Magnetic moments of Lu5Co19B2C4 (P6/mmm)

The starting structure is that of Lu5Ni19B6 (P6/mmm), with Ni replaced by Co, and the B on one of its sites replaced by C.

Method
VASP relaxed the atoms and the lattice in PBE, with PBE PAW potentials (B, C, Co, Lu_3), a 520 eV cutoff, Gaussian smearing of 0.1 eV and 6×6×2 k-points along the computed cell's own vectors. The spins are collinear and spin–orbit coupling is left out, so no moment has an orbital part. An atom's moment is the part within a sphere round it, so the atoms' moments needn't add up to the cell's. In a test, such moments on V to Ni lay typically 0.2 to 0.4 μB from measured ordered moments. In a test, a search of spin orders like the one below ended with antiparallel spins for three in four known antiferromagnets, and with parallel ones for seven in eight ferromagnets.

Computing times, on virtual CPUs of a shared server
Method | k-points | Work | Runs | Total CPU time
PBE (VASP) | 6×6×2 | 1 cell of 30 atoms, relaxed | 6 | 10 h
A total includes any relaxation, mostly from another method's geometry, and further runs for band edges, spin states, other properties or references, whose cells and meshes can differ.

The PBE formation energy is against the pure elements, each relaxed by the same method, and has no fitted corrections. In a test on known compounds, such values lay typically 0.05 eV per atom from measured enthalpies, and over 0.18 in one case of ten. It doesn't show whether the crystal is stable against other compounds.

Structure
The crystal is hexagonal, P6/mmm (No. 191), with a = 4.957 Å, c = 16.276 Å. These and the sites are of the conventional cell, and the computed one has 30 atoms.

Element | Site | Position | Spin moment in PBE (μB)
B | 2d | 1/3, 2/3, 1/2 | −0.04
C | 4h | 1/3, 2/3, 0.0877 | 0.00
Co | 3f | 0, 1/2, 0 | 0.10
Co | 4h | 1/3, 2/3, 0.2915 | 1.58
Co | 6i | 0, 1/2, 0.1660 | 0.30
Co | 6i | 0, 1/2, 0.4112 | 0.74
Lu | 2e | 0, 0, 0.2936 | −0.15
Lu | 2e | 0, 0, 0.0928 | −0.08
Lu | 1b | 0, 0, 1/2 | −0.18

Results
Net spin moment of the 30-atom cell: PBE gives 11.83 μB
Formation energy: PBE gives −0.240 eV/atom
Volume: PBE gives 11.54 Å³ per atom

In PBE the state given has parallel spins, and no gap or one of under 0.1 eV. Its spins started with sizes of 2.5 μB on Co. The crystal was first relaxed from a start with parallel spins, and two other patterns of signs were then tried at that geometry. The first state is the one given. The nearest other had antiparallel spins that cancel, and lay 9 meV per atom of Co above it. So small a difference leaves the true order open. The relaxation kept the symmetry of the atoms and their starting spins. Any distortions of under 0.02 Å were then averaged out.